Relaxed structures: Sc5AuAl4

One point defect at a time was put into Sc5AuAl4: Sc vacancy (site 2 of 3); Sc vacancy (site 3 of 3). The perfect cell has 40 atoms. Its lattice was held, and the atoms relaxed.

Sc5AuAl4 (P4/mmm), relaxed in PBEsol:
{"group": "P4/mmm", "cell": {"a": 3.362, "c": 16.648}, "sites": [["Al", "2h", 0.5, 0.5, 0.0995], ["Al", "2h", 0.5, 0.5, 0.2988], ["Au", "1d", 0.5, 0.5, 0.5], ["Sc", "1a", 0, 0, 0], ["Sc", "2g", 0, 0, 0.1993], ["Sc", "2g", 0, 0, 0.4012]]}

Sc5AuAl4 (P4/mmm), relaxed in r2SCAN+SOC:
{"group": "P4/mmm", "cell": {"a": 3.391, "c": 16.739}, "sites": [["Al", "2h", 0.5, 0.5, 0.0996], ["Al", "2h", 0.5, 0.5, 0.2988], ["Au", "1d", 0.5, 0.5, 0.5], ["Sc", "1a", 0, 0, 0], ["Sc", "2g", 0, 0, 0.1995], ["Sc", "2g", 0, 0, 0.4018]]}

A neutral Sc vacancy (site 2 of 3) in Sc5AuAl4 (P4/mmm), 40-atom cell, relaxed in r2SCAN:
{"group": "I4mm", "cell": {"a": 6.761, "c": 33.725}, "sites": [["Al", "8c", 0.2201, 0.2201, 0.1446], ["Al", "8c", 0.223, 0.223, 0.0545], ["Al", "8c", 0.237, 0.237, 0.4517], ["Al", "8c", 0.2482, 0.2482, 0.8499], ["Au", "8c", 0.2389, 0.2389, 0.7494], ["Sc", "2a", 0, 0, 0.2048], ["Sc", "2a", 0, 0, 0.2984], ["Sc", "2a", 0, 0, 0.3981], ["Sc", "2a", 0, 0, 0.5078], ["Sc", "2a", 0, 0, 0.6008], ["Sc", "2a", 0, 0, 0.695], ["Sc", "2a", 0, 0, 0.7994], ["Sc", "2a", 0, 0, 0.902], ["Sc", "2a", 0, 0, 0.9957], ["Sc", "4b", 0, 0.5, 0.0032], ["Sc", "4b", 0, 0.5, 0.0995], ["Sc", "4b", 0, 0.5, 0.1974], ["Sc", "4b", 0, 0.5, 0.298], ["Sc", "4b", 0, 0.5, 0.4008]]}

A neutral Sc vacancy (site 2 of 3) in Sc5AuAl4 (P4/mmm), 40-atom cell, relaxed in PBEsol:
{"group": "I4mm", "cell": {"a": 6.724, "c": 33.297}, "sites": [["Al", "8c", 0.2209, 0.2209, 0.1449], ["Al", "8c", 0.224, 0.224, 0.0543], ["Al", "8c", 0.2393, 0.2393, 0.4515], ["Al", "8c", 0.2497, 0.2497, 0.3499], ["Au", "8c", 0.2371, 0.2371, 0.7495], ["Sc", "2a", 0, 0, 0.205], ["Sc", "2a", 0, 0, 0.298], ["Sc", "2a", 0, 0, 0.3988], ["Sc", "2a", 0, 0, 0.5072], ["Sc", "2a", 0, 0, 0.6007], ["Sc", "2a", 0, 0, 0.6948], ["Sc", "2a", 0, 0, 0.8001], ["Sc", "2a", 0, 0, 0.9014], ["Sc", "2a", 0, 0, 0.9959], ["Sc", "4b", 0, 0.5, 0.003], ["Sc", "4b", 0, 0.5, 0.0997], ["Sc", "4b", 0, 0.5, 0.1977], ["Sc", "4b", 0, 0.5, 0.2981], ["Sc", "4b", 0, 0.5, 0.4007]]}

A neutral Sc vacancy (site 3 of 3) in Sc5AuAl4 (P4/mmm), 40-atom cell, relaxed in r2SCAN:
{"group": "I4mm", "cell": {"a": 6.761, "c": 33.725}, "sites": [["Al", "8c", 0.2185, 0.2185, 0.154], ["Al", "8c", 0.2219, 0.2219, 0.3469], ["Al", "8c", 0.2343, 0.2343, 0.9496], ["Al", "8c", 0.2348, 0.2348, 0.5519], ["Au", "8c", 0.2236, 0.2236, 0.7506], ["Sc", "2a", 0, 0, 0.0044], ["Sc", "2a", 0, 0, 0.0946], ["Sc", "2a", 0, 0, 0.2783], ["Sc", "2a", 0, 0, 0.4051], ["Sc", "2a", 0, 0, 0.4966], ["Sc", "2a", 0, 0, 0.6068], ["Sc", "2a", 0, 0, 0.6952], ["Sc", "2a", 0, 0, 0.8038], ["Sc", "2a", 0, 0, 0.893], ["Sc", "4b", 0, 0.5, 0.0009], ["Sc", "4b", 0, 0.5, 0.1042], ["Sc", "4b", 0, 0.5, 0.2035], ["Sc", "4b", 0, 0.5, 0.2981], ["Sc", "4b", 0, 0.5, 0.3981]]}

A neutral Sc vacancy (site 3 of 3) in Sc5AuAl4 (P4/mmm), 40-atom cell, relaxed in PBEsol:
{"group": "I4mm", "cell": {"a": 6.724, "c": 33.297}, "sites": [["Al", "8c", 0.2199, 0.2199, 0.1544], ["Al", "8c", 0.2258, 0.2258, 0.347], ["Al", "8c", 0.2377, 0.2377, 0.5517], ["Al", "8c", 0.2384, 0.2384, 0.9495], ["Au", "8c", 0.2244, 0.2244, 0.7505], ["Sc", "2a", 0, 0, 0.0031], ["Sc", "2a", 0, 0, 0.0951], ["Sc", "2a", 0, 0, 0.2791], ["Sc", "2a", 0, 0, 0.4038], ["Sc", "2a", 0, 0, 0.4973], ["Sc", "2a", 0, 0, 0.6061], ["Sc", "2a", 0, 0, 0.695], ["Sc", "2a", 0, 0, 0.8037], ["Sc", "2a", 0, 0, 0.894], ["Sc", "4b", 0, 0.5, 0.0009], ["Sc", "4b", 0, 0.5, 0.1043], ["Sc", "4b", 0, 0.5, 0.2034], ["Sc", "4b", 0, 0.5, 0.2982], ["Sc", "4b", 0, 0.5, 0.3981]]}

A neutral Sc vacancy (site 3 of 3) in Sc5AuAl4 (P4/mmm), 40-atom cell, relaxed in r2SCAN+SOC:
{"group": "I4mm", "cell": {"a": 6.782, "c": 33.478}, "sites": [["Al", "8c", 0.2187, 0.2187, 0.1548], ["Al", "8c", 0.2201, 0.2201, 0.3462], ["Al", "8c", 0.2358, 0.2358, 0.9496], ["Al", "8c", 0.2364, 0.2364, 0.5521], ["Au", "8c", 0.2199, 0.2199, 0.751], ["Sc", "2a", 0, 0, 0.0041], ["Sc", "2a", 0, 0, 0.0952], ["Sc", "2a", 0, 0, 0.2727], ["Sc", "2a", 0, 0, 0.405], ["Sc", "2a", 0, 0, 0.4972], ["Sc", "2a", 0, 0, 0.6067], ["Sc", "2a", 0, 0, 0.6954], ["Sc", "2a", 0, 0, 0.8047], ["Sc", "2a", 0, 0, 0.8934], ["Sc", "4b", 0, 0.5, 0.001], ["Sc", "4b", 0, 0.5, 0.1047], ["Sc", "4b", 0, 0.5, 0.2043], ["Sc", "4b", 0, 0.5, 0.2976], ["Sc", "4b", 0, 0.5, 0.3975]]}
